Trigonal CdTlAs3O6 from first principles

This crystal was modelled from CdTlN3O6 (R3) by replacing N by As.

We optimised the atoms and lattice with plane-wave r2SCAN in our DFT code, keeping the symmetry. We then ran the hybrid HSE06 (our DFT code) on the result. For comparison we relaxed it with PBEsol (our DFT code) and the machine-learned potential SevenNet-0.

Computing times, on virtual CPUs of a shared AMD EPYC server
Method | k-points | One run
r2SCAN (our DFT code) | 5×5×5 | 82 s on 1 CPU
PBEsol (our DFT code) | 5×5×5 | 49 s on 1 CPU
r2SCAN (our DFT code, second run) | 5×5×5 | 49 s on 1 CPU
MGGAC (VASP) | 5×5×5 | not given
B3PW91 (VASP) | 3×3×3 | not given
HSE06 (our DFT code) | 3×3×3 | 81 s on 1 CPU
SevenNet-0 | n/a | under 1 s on 1 CPU
One run is the wall time to compute the 11-atom cell from scratch, at fixed geometry with those k-points, plus any analysis of its bands, orbitals and charges, which differs between methods.

An atom moved by 1.0 Å as the cell relaxed, so its bonds may not be those that it was built with. The cell's proportions changed by 54% as it relaxed. Spin-orbit coupling is left out of the properties listed below, though the crystal holds Tl.

{"space_group": "R3 (No. 146, hexagonal axes)", "abc_angstrom": [9.843, 9.843, 7.743], "angles": [90, 90, 120], "sites": [["As", "9b", 0.1255, 0.3773, 0.2881], ["O", "9b", 0.1274, 0.2065, 0.2855], ["O", "9b", 0.3747, 0.0474, 0.1583], ["Cd", "3a", 0, 0, 0.4623], ["Tl", "3a", 0, 0, 0.0273]]}

Tl has 3 O at 2.67 Å; Cd has 3 O at 2.24 Å; As has 3 O at 1.69 to 1.82 Å.

Property | r2SCAN | HSE06 | PBEsol | SevenNet-0
Band gap (eV) | 2.92 | 3.68 | 2.35 | n/a
Formation energy (eV/atom) | −1.176 | n/a | −1.091 | −1.111
Volume per atom (Å³) | 19.69 | n/a | 19.39 | 21.70
Mean static permittivity | 9.1 | n/a | 9.8 | n/a
Bulk modulus (GPa) | n/a | n/a | 25 | n/a
Harmonic-mean electron mass (m_e) | 0.861 | n/a | 0.865 | n/a

In r2SCAN the gap is indirect.

At 0 K, r2SCAN finds no imaginary vibration at the zone centre, though SevenNet-0 finds it unstable against strain.